Crystal record: Mg2Pt4AlGa3 (Fmm2)

This crystal was derived from MgPt2Ga2 (Pmmn) by replacing 25% of the Ga by Al in an ordered pattern.

The geometry is from r2SCAN (VASP, 450 eV cutoff) under symmetry constraints. Values from PBEsol (VASP) and the machine-learned potential PET-MAD-S 1.6 follow a separate relaxation.

Computing times, on virtual CPUs of a shared Intel Xeon server
Method | k-points | One run
r2SCAN (VASP) | 5×5×5 | not given
r2SCAN (GPAW) | 5×5×5 | 61 min on 8 CPUs
PBEsol (VASP) | 5×5×5 | not given
PET-MAD-S 1.6 | n/a | under 1 s on 1 CPU
One run is the wall time to compute the 20-atom cell from scratch, at fixed geometry with those k-points, plus any analysis of its bands, orbitals and charges, which differs between methods.

The density of states is a broadened average over interpolated bands, and can be 20% or more from the value at the Fermi level itself.

Property | r2SCAN | PBEsol | PET-MAD-S 1.6
Formation energy (eV/atom) | −0.790 | −0.716 | −0.788
Volume per atom (Å³) | 16.67 | 16.55 | 16.78
Bulk modulus (GPa) | n/a | n/a | 114
Density of states within 0.4 eV of E_F (states/eV per atom) | 0.34 | 0.35 | n/a

It has no band gap in r2SCAN.

At 0 K, PET-MAD-S 1.6 finds no imaginary vibration in a supercell of 80 atoms.

The crystal is orthorhombic (Fmm2). Its primitive cell in extended XYZ format, in Å:
20
Lattice="-4.0457 4.2888 0 -4.0457 -4.2888 0 4.0457 0 9.6087" pbc="T T T"
Mg 0 0 1.801
Mg -4.046 0 1.754
Mg -2.023 -2.144 7.819
Mg -2.023 2.144 7.819
Ga 0 0 4.732
Ga -2.023 -2.144 4.878
Ga -2.023 2.144 4.878
Ga -4.046 0 7.875
Ga -2.023 -2.144 1.686
Ga -2.023 2.144 1.686
Al -4.046 0 4.776
Al 0 0 7.998
Pt -4.046 -2.133 0.01
Pt -4.046 2.133 0.01
Pt 2.043 0 9.555
Pt -2.043 0 9.555
Pt -4.046 -2.108 3.335
Pt -4.046 2.108 3.335
Pt 1.996 0 6.293
Pt -1.996 0 6.293